Crystal record: La4Rh4InPb (C2/m)

La4Rh4InPb was derived from La2Rh2Ga (Cmce) by replacing 50% of the Ga by In in an ordered pattern, then replacing Ga by Pb.

We optimised the atoms and lattice with plane-wave r2SCAN in VASP, keeping the symmetry. We then ran all-electron WC (FLEUR) on the result. For comparison we relaxed it with PBEsol (GPAW) and optPBE-vdW (VASP).

Computing times, on virtual CPUs of a shared AMD EPYC server
Method | k-points | One run
r2SCAN (VASP) | 6×6×4 | not given
r2SCAN (GPAW) | 6×6×4 | 52 min on 8 CPUs
PBEsol (GPAW) | 6×6×4 | 26 min on 8 CPUs
optPBE-vdW (VASP) | 6×6×4 | not given
WC (FLEUR) | 6×6×4 | not given
One run is the wall time to compute the 10-atom cell from scratch, at fixed geometry with those k-points, plus any analysis of its bands, orbitals and charges, which differs between methods.

optPBE-vdW is a nonlocal van der Waals functional whose exchange was fitted to molecular dimers. The density of states is a broadened average over interpolated bands, and can be 20% or more from the value at the Fermi level itself.

Formation energy (eV/atom): r2SCAN gives −0.764, PBEsol gives −0.660, optPBE-vdW gives −0.697
Volume per atom (Å³): r2SCAN gives 23.78, PBEsol gives 23.01, optPBE-vdW gives 24.33
Density of states at E_F (states/eV per atom): r2SCAN gives 0.66, PBEsol gives 0.78, optPBE-vdW gives 0.79, WC gives 0.74

It has no band gap in r2SCAN. The machine-learned potential SevenNet-l3i5 has no result, as it relaxes the crystal to another structure.

The crystal is monoclinic (C2/m). Its primitive cell in fractional coordinates:
a, b, c = 5.673, 5.673, 8.177 Å; α, β, γ = 90.54°, 89.46°, 115.35°
In 0.5 0.5 0.5
Pb 0 0 0
Rh 0.3576 0.1352 0.7346
Rh 0.6424 0.8648 0.2654
Rh 0.1352 0.3576 0.2654
Rh 0.8648 0.6424 0.7346
La 0.3413 0.6587 0.9048
La 0.6587 0.3413 0.0952
La 0.1593 0.8407 0.3802
La 0.8407 0.1593 0.6198